Relaxed structures: Sr6ZnBi2

One point defect at a time was put into Sr6ZnBi2: Sr vacancy (11-fold site); Sr vacancy (4-fold site). The perfect cell has 27 atoms. Its lattice was held, and the atoms relaxed.

Sr6ZnBi2 (P31m), relaxed in r2SCAN (our DFT code):
{"group": "P31m", "cell": {"a": 8.904, "c": 5.088}, "sites": [["Bi", "2b", "1/3", "2/3", 0.5002], ["Sr", "3c", 0, 0.2497, 0.5], ["Sr", "3c", 0, 0.5893, 0.9999], ["Zn", "1a", 0, 0, 0.9997]]}

Sr6ZnBi2 (P31m), relaxed in PBEsol (our DFT code):
{"group": "P31m", "cell": {"a": 8.82, "c": 4.97}, "sites": [["Bi", "2b", "1/3", "2/3", 0.4998], ["Sr", "3c", 0, 0.4102, 0.0002], ["Sr", "3c", 0, 0.7504, 0.5], ["Zn", "1a", 0, 0, 0.0002]]}

A neutral Sr vacancy (11-fold site) in Sr6ZnBi2 (P31m), 27-atom cell, relaxed in r2SCAN (our DFT code):
26
Lattice="8.9038 0 5.0883 -4.4519 7.711 5.0883 -4.4519 -7.711 5.0883" pbc="T T T"
Zn 8.51 0 4.933
Zn 0.201 0 4.955
Sr -1.665 -2.928 5.077
Sr 3.672 0 5.11
Sr -1.665 2.928 5.077
Sr -3.161 -5.847 7.281
Sr -3.161 5.847 7.281
Bi -4.416 -2.761 7.498
Sr 6.721 0 7.53
Bi -4.416 2.761 7.498
Bi 0.043 -4.99 7.675
Bi 4.443 -2.531 7.68
Bi 4.443 2.531 7.68
Bi 0.043 4.99 7.675
Sr 1.032 -1.826 7.783
Sr 1.032 1.826 7.783
Sr -2.662 0 8.223
Sr 2.567 -4.551 10.137
Sr 2.567 4.551 10.137
Sr -1.881 -3.453 10.234
Sr 3.796 0 10.212
Sr -1.881 3.453 10.234
Zn 0.049 0 10.332
Sr -2.431 0 12.509
Sr 1.186 -1.929 12.858
Sr 1.186 1.929 12.858

A neutral Sr vacancy (11-fold site) in Sr6ZnBi2 (P31m), 27-atom cell, relaxed in PBEsol (our DFT code):
26
Lattice="8.8202 0 4.9698 -4.4101 7.6386 4.9698 -4.4101 -7.6386 4.9698" pbc="T T T"
Zn 8.407 0 4.823
Zn 0.173 0 4.872
Sr -1.652 -2.937 4.958
Sr 3.65 0 4.987
Sr -1.652 2.937 4.958
Sr -3.149 -5.799 7.118
Sr -3.149 5.799 7.118
Bi -4.371 -2.726 7.34
Bi -4.371 2.726 7.34
Sr 6.657 0 7.404
Bi 0.035 -4.959 7.482
Bi 4.404 -2.516 7.508
Bi 4.404 2.516 7.508
Bi 0.035 4.959 7.482
Sr 1.041 -1.819 7.593
Sr 1.041 1.819 7.593
Sr -2.562 0 7.958
Sr 2.53 -4.519 9.914
Sr 2.53 4.519 9.914
Sr -1.858 -3.4 9.984
Sr 3.732 0 9.982
Sr -1.858 3.4 9.984
Zn 0.073 0 10.083
Sr -2.404 0 12.184
Sr 1.167 -1.905 12.567
Sr 1.167 1.905 12.567

A neutral Sr vacancy (11-fold site) in Sr6ZnBi2 (P31m), 27-atom cell, relaxed in optB88-vdW (CP2K):
26
Lattice="8.9783 0 5.0592 -4.4891 7.7754 5.0592 -4.4891 -7.7754 5.0592" pbc="T T T"
Sr -2.19 0 2.471
Zn 0.236 0 4.949
Zn 8.545 0 4.945
Sr -1.668 -2.953 5.04
Sr -1.668 2.953 5.04
Sr 3.699 0 5.072
Sr -3.199 -5.911 7.205
Sr -3.199 5.911 7.205
Bi -4.451 -2.783 7.457
Bi -4.451 2.783 7.457
Bi 0.042 -5.045 7.593
Bi 4.477 -2.557 7.633
Bi 4.477 2.557 7.633
Bi 0.042 5.045 7.593
Sr 1.032 -1.832 7.738
Sr 1.032 1.832 7.738
Sr -2.651 0 8.182
Sr 2.568 -4.601 10.083
Sr 2.568 4.601 10.083
Sr -1.894 -3.483 10.156
Sr 3.794 0 10.158
Sr -1.894 3.483 10.156
Zn 0.098 0 10.322
Sr -2.422 0 12.412
Sr 1.186 -1.931 12.819
Sr 1.186 1.931 12.819

A neutral Sr vacancy (4-fold site) in Sr6ZnBi2 (P31m), 27-atom cell, relaxed in r2SCAN (our DFT code):
26
Lattice="8.9038 0 5.0883 -4.4519 7.711 5.0883 -4.4519 -7.711 5.0883" pbc="T T T"
Zn -0.013 0 0.243
Sr 1.117 -1.977 2.656
Sr -2.273 0 2.699
Sr 1.117 1.977 2.656
Sr 4.206 0 4.738
Zn -0.06 0 5.033
Sr -1.902 -3.31 5.088
Sr -1.902 3.31 5.088
Sr 1.186 -1.911 7.435
Sr 1.186 1.911 7.435
Sr -2.239 0 7.452
Bi -0.013 -5.031 7.625
Bi 4.476 -2.618 7.599
Bi 4.476 2.618 7.599
Bi -0.013 5.031 7.625
Bi -4.533 -2.51 7.672
Bi -4.533 2.51 7.672
Zn 0.13 0 10.004
Sr 2.532 -4.474 10.188
Sr -1.79 -2.896 10.214
Sr 3.503 0 10.212
Sr -1.79 2.896 10.214
Sr 2.532 4.474 10.188
Sr -5.049 0 10.365
Sr 0.934 -1.823 12.827
Sr 0.934 1.823 12.827

A neutral Sr vacancy (4-fold site) in Sr6ZnBi2 (P31m), 27-atom cell, relaxed in PBEsol (our DFT code):
26
Lattice="8.8202 0 4.9698 -4.4101 7.6386 4.9698 -4.4101 -7.6386 4.9698" pbc="T T T"
Zn -0.025 0 0.202
Sr 1.108 -1.948 2.572
Sr -2.229 0 2.644
Sr 1.108 1.948 2.572
Sr 4.074 0 4.696
Zn -0.017 0 4.925
Sr -1.871 -3.264 4.969
Sr -1.871 3.264 4.969
Sr 1.159 -1.895 7.296
Sr -2.208 0 7.28
Sr 1.159 1.895 7.296
Bi 4.428 -2.579 7.425
Bi 4.428 2.579 7.425
Bi -0.008 -4.996 7.458
Bi -4.483 -2.49 7.484
Bi -4.483 2.49 7.484
Bi -0.008 4.996 7.458
Zn 0.097 0 9.79
Sr 2.519 -4.475 9.938
Sr 2.519 4.475 9.938
Sr -1.794 -2.916 9.972
Sr 3.492 0 9.96
Sr -1.794 2.916 9.972
Sr -4.988 0 10.119
Sr 0.946 -1.815 12.505
Sr 0.946 1.815 12.505

A neutral Sr vacancy (4-fold site) in Sr6ZnBi2 (P31m), 27-atom cell, relaxed in optB88-vdW (CP2K):
26
Lattice="8.9783 0 5.0592 -4.4891 7.7754 5.0592 -4.4891 -7.7754 5.0592" pbc="T T T"
Zn -0.081 0 0.255
Sr 1.122 -1.967 2.64
Sr 1.122 1.967 2.64
Sr -2.271 0 2.711
Sr 4.229 0 4.744
Zn -0.061 0 5.042
Sr -1.914 -3.32 5.059
Sr -1.914 3.32 5.059
Sr 1.187 -1.916 7.389
Sr -2.243 0 7.411
Sr 1.187 1.916 7.389
Bi 4.507 -2.632 7.548
Bi 4.507 2.632 7.548
Bi 0 -5.083 7.572
Bi -4.569 -2.537 7.616
Bi -4.569 2.537 7.616
Bi 0 5.083 7.572
Zn 0.152 0 9.964
Sr 2.562 -4.535 10.129
Sr -1.798 -2.936 10.136
Sr 3.529 0 10.14
Sr -1.798 2.936 10.136
Sr 2.562 4.535 10.129
Sr -5.083 0 10.293
Sr 0.938 -1.831 12.756
Sr 0.938 1.831 12.756
